Relaxed structures: PdCu3

In PdCu3, one Pd atom in 8 was replaced by Li, Co or In. All runs used one cell of 32 atoms, in which the atoms and the lattice relaxed.

PdCu3 (Pm-3m), relaxed in PBEsol:
{"group": "Pm-3m", "cell": {"a": 3.654}, "sites": [["Cu", "3c", 0, 0.5, 0.5], ["Pd", "1a", 0, 0, 0]]}

Li substituting for Pd in PdCu3 (Pm-3m), 1 in 8, relaxed in PBEsol:
{"group": "Pm-3m", "cell": {"a": 7.292}, "sites": [["Cu", "12i", 0, 0.2479, 0.2479], ["Cu", "12j", 0.2497, 0.2497, 0.5], ["Li", "1a", 0, 0, 0], ["Pd", "1b", 0.5, 0.5, 0.5], ["Pd", "3c", 0, 0.5, 0.5], ["Pd", "3d", 0, 0, 0.5]]}

Li substituting for Pd in PdCu3 (Pm-3m), 1 in 8, relaxed in r2SCAN:
{"group": "Pm-3m", "cell": {"a": 7.327}, "sites": [["Cu", "12i", 0, 0.2477, 0.2477], ["Cu", "12j", 0.2497, 0.2497, 0.5], ["Li", "1a", 0, 0, 0], ["Pd", "1b", 0.5, 0.5, 0.5], ["Pd", "3c", 0, 0.5, 0.5], ["Pd", "3d", 0, 0, 0.5]]}

Co substituting for Pd in PdCu3 (Pm-3m), 1 in 8, spin-polarized, relaxed in PBEsol:
{"group": "Pm-3m", "cell": {"a": 7.283}, "sites": [["Co", "1a", 0, 0, 0], ["Cu", "12i", 0, 0.2458, 0.2458], ["Cu", "12j", 0.2496, 0.2496, 0.5], ["Pd", "1b", 0.5, 0.5, 0.5], ["Pd", "3c", 0, 0.5, 0.5], ["Pd", "3d", 0, 0, 0.5]]}

Co substituting for Pd in PdCu3 (Pm-3m), 1 in 8, spin-polarized, relaxed in r2SCAN:
{"group": "Pm-3m", "cell": {"a": 7.326}, "sites": [["Co", "1a", 0, 0, 0], ["Cu", "12i", 0, 0.2467, 0.2467], ["Cu", "12j", 0.2498, 0.2498, 0.5], ["Pd", "1b", 0.5, 0.5, 0.5], ["Pd", "3c", 0, 0.5, 0.5], ["Pd", "3d", 0, 0, 0.5]]}

In substituting for Pd in PdCu3 (Pm-3m), 1 in 8, relaxed in PBEsol:
{"group": "Pm-3m", "cell": {"a": 7.339}, "sites": [["Cu", "12i", 0, 0.254, 0.254], ["Cu", "12j", 0.251, 0.251, 0.5], ["In", "1a", 0, 0, 0], ["Pd", "1b", 0.5, 0.5, 0.5], ["Pd", "3c", 0, 0.5, 0.5], ["Pd", "3d", 0, 0, 0.5]]}

In substituting for Pd in PdCu3 (Pm-3m), 1 in 8, relaxed in r2SCAN:
{"group": "Pm-3m", "cell": {"a": 7.375}, "sites": [["Cu", "12i", 0, 0.2541, 0.2541], ["Cu", "12j", 0.2511, 0.2511, 0.5], ["In", "1a", 0, 0, 0], ["Pd", "1b", 0.5, 0.5, 0.5], ["Pd", "3c", 0, 0.5, 0.5], ["Pd", "3d", 0, 0, 0.5]]}
